Tetragonal ZrScTi2Ni8Zn4 from first principles

ZrScTi2Ni8Zn4 was built from ScTiNi4Al2 (P4/mmm) by replacing 50% of the Sc by Zr in an ordered pattern, then replacing Al by Zn.

How was it computed?
Structure relaxed by r2SCAN in the program VASP. Relaxed separately: the machine-learned potential PET-OMat-S.

Computing times, on virtual CPUs of a shared Intel Xeon server
Method | k-points | One run
r2SCAN (VASP) | 6×6×6 | 3 min on 16 CPUs
PET-OMat-S | n/a | under 1 s on 1 CPU
One run is the wall time to compute the 16-atom cell from scratch, at fixed geometry with those k-points, plus any analysis of its bands, orbitals and charges, which differs between methods.

The properties listed below are for a state with no moment on Ni. The density of states is a broadened average over interpolated bands, and can be 20% or more from the value at the Fermi level itself.

What does the calculation predict?
Property | Method and value
Formation energy (eV/atom) | r2SCAN gives −0.409, PET-OMat-S gives −0.409
Volume per atom (Å³) | r2SCAN gives 12.98, PET-OMat-S gives 13.30
Bulk modulus (GPa) | PET-OMat-S gives 144
Density of states within 0.4 eV of E_F (states/eV per atom) | r2SCAN gives 0.72

It has no band gap in r2SCAN.

What is known of its stability?
At 0 K, PET-OMat-S finds no imaginary vibration in a supercell of 64 atoms.

Where are the atoms?
The crystal is tetragonal (I4/mmm). Its primitive cell in fractional coordinates:
a, b, c = 5.912, 5.912, 7.266 Å; α, β, γ = 114.01°, 114.01°, 90°
Zn 0.2511 0.2511 0.5022
Zn 0.7489 0.7489 0.4978
Zn 0 0.5 0
Zn 0.5 0 0
Zr 0 0 0
Sc 0.5 0.5 0
Ti 0.25 0.75 0.5
Ti 0.75 0.25 0.5
Ni 0.3823 0.8839 0.2662
Ni 0.8839 0.3823 0.2662
Ni 0.6177 0.1161 0.7338
Ni 0.1161 0.6177 0.7338
Ni 0.8839 0.8839 0.2662
Ni 0.3823 0.3823 0.2662
Ni 0.1161 0.1161 0.7338
Ni 0.6177 0.6177 0.7338